Crystal record: CaCrBO4 (Ccc2)

The starting structure is that of CaGaBO4 (Ccc2), with Ga replaced by Cr.

VASP relaxed the atoms and the lattice in PBE+U, with PBE PAW potentials (B, O, Ca_pv, Cr_pv), a 520 eV cutoff, Gaussian smearing of 0.05 eV, U = 3.7 eV on Cr d and 3×3×4 k-points along the computed cell's own vectors. r2SCAN was run once at that geometry, with no U, from the same starting spins. Its potential for Cr has the 3p shell in the core. The spins are collinear and spin–orbit coupling is left out, so no moment has an orbital part. An atom's moment is the part within a sphere round it, so the atoms' moments needn't add up to the cell's. In a test, such moments on V to Ni lay typically 0.2 to 0.4 μB from measured ordered moments. In a test, a search of spin orders like the one below ended with antiparallel spins for three in four known antiferromagnets, and with parallel ones for seven in eight ferromagnets.

Computing times, on virtual CPUs of a shared Intel Xeon server
Method | k-points | Work | Runs | Total CPU time
PBE+U (VASP) | 3×3×4 | 1 cell of 28 atoms, relaxed | 8 | 4.5 h
r2SCAN (VASP) | 3×3×4 | 1 cell of 28 atoms, fixed geometry | 1 | 68 min
A total includes any relaxation, mostly from another method's geometry, and further runs for band edges, spin states, other properties or references, whose cells and meshes can differ.

The PBE+U formation energy is against the pure elements, each relaxed by the same method but with no U on Cr. It includes the fitted corrections of Wang et al. (2021) that the Materials Project uses: −0.687 eV for each O and −1.999 eV for each Cr. In a test on known compounds, such values lay typically 0.05 eV per atom from measured enthalpies, and over 0.18 in one case of ten. It doesn't show whether the crystal is stable against other compounds.

Property | Method and value
Net spin moment of the 28-atom cell | PBE+U gives 12.00 μB, r2SCAN gives 11.99 μB
Formation energy | PBE+U gives −2.733 eV/atom
Volume | PBE+U gives 13.87 Å³ per atom

In PBE+U the state given has parallel spins, and a gap at the computed k-points. Its spins started with sizes of 4 μB on Cr. The crystal was first relaxed from a start with parallel spins, and two other patterns of signs were then tried at that geometry. The first state is the one given. The nearest other had antiparallel spins that cancel, and lay within 1 meV per atom of Cr of it, above or below. So small a difference leaves the true order open. The relaxation kept the symmetry of the atoms and their starting spins. Any distortions of under 0.02 Å were then averaged out.

The crystal is orthorhombic (Ccc2). Its 28-atom cell in JSON:
{"lattice_angstrom": [[4.2059, -8.0068, 0.0], [4.2059, 8.0068, 0.0], [0.0, 0.0, 5.7678]], "species": ["B", "B", "B", "B", "O", "O", "O", "O", "O", "O", "O", "O", "O", "O", "O", "O", "O", "O", "O", "O", "Ca", "Ca", "Ca", "Ca", "Cr", "Cr", "Cr", "Cr"], "fractional": [[0.1327, 0.3446, 0.1574], [0.6554, 0.8673, 0.6574], [0.8673, 0.6554, 0.1574], [0.3446, 0.1327, 0.6574], [0.7137, 0.9782, 0.853], [0.577, 0.6871, 0.6987], [0.2923, 0.7317, 0.076], [0.6871, 0.577, 0.1987], [0.423, 0.3129, 0.6987], [0.0646, 0.3214, 0.9348], [0.2683, 0.7077, 0.576], [0.7317, 0.2923, 0.576], [0.6786, 0.9354, 0.4348], [0.0218, 0.2863, 0.353], [0.9354, 0.6786, 0.9348], [0.7077, 0.2683, 0.076], [0.9782, 0.7137, 0.353], [0.2863, 0.0218, 0.853], [0.3129, 0.423, 0.1987], [0.3214, 0.0646, 0.4348], [0.5484, 0.7256, 0.1152], [0.2744, 0.4516, 0.6152], [0.4516, 0.2744, 0.1152], [0.7256, 0.5484, 0.6152], [0.7682, 0.1798, 0.3309], [0.1798, 0.7682, 0.8309], [0.8202, 0.2318, 0.8309], [0.2318, 0.8202, 0.3309]]}

Spin moments in μB, in the same order of atoms:
PBE+U: 0.02 0.02 0.02 0.02 −0.02 0.00 −0.04 0.00 0.00 0.00 −0.04 −0.04 0.00 −0.02 0.00 −0.04 −0.02 −0.02 0.00 0.00 0.01 0.01 0.01 0.01 2.92 2.92 2.92 2.92
r2SCAN: 0.02 0.02 0.02 0.02 0.00 0.00 0.00 0.00 0.00 0.01 0.00 0.00 0.01 0.00 0.01 0.00 0.00 0.00 0.00 0.01 0.01 0.01 0.01 0.01 2.84 2.84 2.84 2.84